Magnetic moments of V11FeB8 (P2/m)

The starting structure is Materials Project mp-1216907.

Method
VASP relaxed the atoms and the lattice in PBE, with PBE PAW potentials (B, V_pv, Fe_pv), a 520 eV cutoff, Gaussian smearing of 0.1 eV and 5×9×2 k-points along the computed cell's own vectors. The spins are collinear and spin–orbit coupling is left out, so no moment has an orbital part. An atom's moment is the part within a sphere round it, so the atoms' moments needn't add up to the cell's. In a test, such moments on V to Ni lay typically 0.2 to 0.4 μB from measured ordered moments.

Computing times, on virtual CPUs of a shared server
Method | k-points | Work | Runs | Total CPU time
PBE (VASP) | 5×9×2 | 1 cell of 20 atoms, relaxed | 2 | 61 min
A total includes any relaxation, mostly from another method's geometry, and further runs for band edges, spin states, other properties or references, whose cells and meshes can differ.

The PBE formation energy is against the pure elements, each relaxed by the same method, and has no fitted corrections. In a test on known compounds, such values lay typically 0.05 eV per atom from measured enthalpies, and over 0.18 in one case of ten. It doesn't show whether the crystal is stable against other compounds.

Structure
The crystal is monoclinic (P2/m). Its 20-atom cell in JSON:
{"lattice_angstrom": [[5.6981, 0.0, 0.0009], [0.0, 3.0186, 0.0], [-0.0081, 0.0, 11.3781]], "species": ["B", "B", "B", "B", "B", "B", "B", "B", "V", "V", "V", "V", "V", "V", "V", "V", "V", "V", "V", "Fe"], "fractional": [[0.6098, 0.0, 0.6915], [0.6114, 0.0, 0.1964], [0.3902, 0.0, 0.3085], [0.3886, 0.0, 0.8036], [0.8885, 0.0, 0.4449], [0.8889, 0.0, 0.9443], [0.1115, 0.0, 0.5551], [0.1111, 0.0, 0.0557], [0.1789, 0.5, 0.4122], [0.1782, 0.5, 0.9103], [0.8211, 0.5, 0.5878], [0.8218, 0.5, 0.0897], [0.3224, 0.5, 0.6589], [0.3221, 0.5, 0.1622], [0.6776, 0.5, 0.3411], [0.6779, 0.5, 0.8378], [0.5, 0.0, 0.0], [0.9996, 0.0, 0.7487], [0.0004, 0.0, 0.2513], [0.5, 0.0, 0.5]]}

Spin moments in μB, in the same order of atoms:
PBE: −0.01 0.00 −0.01 0.00 −0.01 0.00 −0.01 0.00 0.03 −0.01 0.03 −0.01 0.00 0.00 0.00 0.00 −0.01 0.00 0.00 1.48

Results
Net spin moment of the 20-atom cell: PBE gives 1.47 μB
Formation energy: PBE gives −0.705 eV/atom
Volume: PBE gives 9.79 Å³ per atom

In PBE the state given has parallel spins, and no gap or one of under 0.1 eV. Its spins started with sizes of 2.5 μB on V and 3 μB on Fe. The crystal was relaxed from a start with parallel spins. No other order was tried, so the true one is left open. The relaxation kept the symmetry of the atoms and their starting spins. Any distortions of under 0.02 Å were then averaged out.